In2AlGaMg2O8 (Pm)

In2AlGaMg2O8 was modelled from InGaZnO4 (R3m) by replacing Zn by Mg, then replacing 50% of the Ga by Al in an ordered pattern.

How was it computed?
Structure relaxed by PBE in the program VASP. Also run on that structure: the hybrid PBE0@PBE (GPAW). Relaxed separately: the machine-learned potential SevenNet-0.

Computing times, on virtual CPUs of a shared server
Method | k-points | One run
PBE (VASP) | 7×4×3 | not given
r2SCAN+D4 (VASP) | 7×4×3 | not given
PBE0@PBE (GPAW) | 4×2×2 | 3.4 min on 4 CPUs
SevenNet-0 | n/a | under 1 s on 1 CPU
One run is the wall time to compute the 14-atom cell from scratch, at fixed geometry with those k-points, plus any analysis of its bands, orbitals and charges, which differs between methods.

What does the calculation predict?
Band gap (eV): PBE gives 2.16, PBE0@PBE gives 4.42
Formation energy (eV/atom): PBE gives −2.212, SevenNet-0 gives −2.240
Volume per atom (Å³): PBE gives 11.79, SevenNet-0 gives 11.79
Bulk modulus (GPa): SevenNet-0 gives 147

In PBE the gap is indirect; the valence edge is mainly O p.

What is known of its stability?
At 0 K, SevenNet-0 finds no imaginary vibration in a supercell of 28 atoms.

Where are the atoms?
data_In2AlGaMg2O8
_symmetry_space_group_name_H-M 'Pm'
_symmetry_Int_Tables_number 6
_cell_length_a 5.806
_cell_length_b 3.348
_cell_length_c 8.711
_cell_angle_alpha 90
_cell_angle_beta 102.85
_cell_angle_gamma 90
loop_
_atom_site_label
_atom_site_fract_x
_atom_site_fract_y
_atom_site_fract_z
O1 0.7064 0 0.1177
O2 0.2057 0.5 0.1179
O3 0.2872 0 0.8587
O4 0.7869 0.5 0.8637
O5 0.8873 0 0.6283
O6 0.3646 0.5 0.6299
O7 0.1392 0 0.4121
O8 0.6338 0.5 0.4062
Mg1 0.7874 0 0.3544
Mg2 0.2827 0.5 0.3549
Al1 0.2123 0 0.6358
Ga1 0.7118 0.5 0.6364
In1 0.9989 0 0.9924
In2 0.4958 0.5 0.9916